Relaxed structures: TiSi

Films of TiSi with (001) faces were cut to different thicknesses. Each has the bulk's composition, and bare surfaces. The in-plane lattice was held at the bulk's, and all atoms relaxed.

The (001) surface of TiSi (Pnma), 12.5 Å film, relaxed in PBE (VASP):
20
Lattice="6.5324 0 0 0 3.6466 0 0 0 24.474" pbc="T T F"
Si 3.064 2.735 6.392
Ti 1.137 0.912 6.715
Si 3.565 0.912 7.842
Ti 5.435 2.735 7.892
Si 0.295 0.912 9.037
Ti 2.118 2.735 9.062
Ti 4.392 0.912 10.337
Si 6.245 2.735 10.463
Si 2.975 2.735 11.504
Ti 1.149 0.912 11.612
Ti 5.383 2.735 12.862
Si 3.558 0.912 12.97
Si 0.288 0.912 14.011
Ti 2.14 2.735 14.137
Ti 4.414 0.912 15.412
Si 6.237 2.735 15.437
Ti 1.097 0.912 16.582
Si 2.967 2.735 16.632
Ti 5.395 2.735 17.759
Si 3.468 0.912 18.082
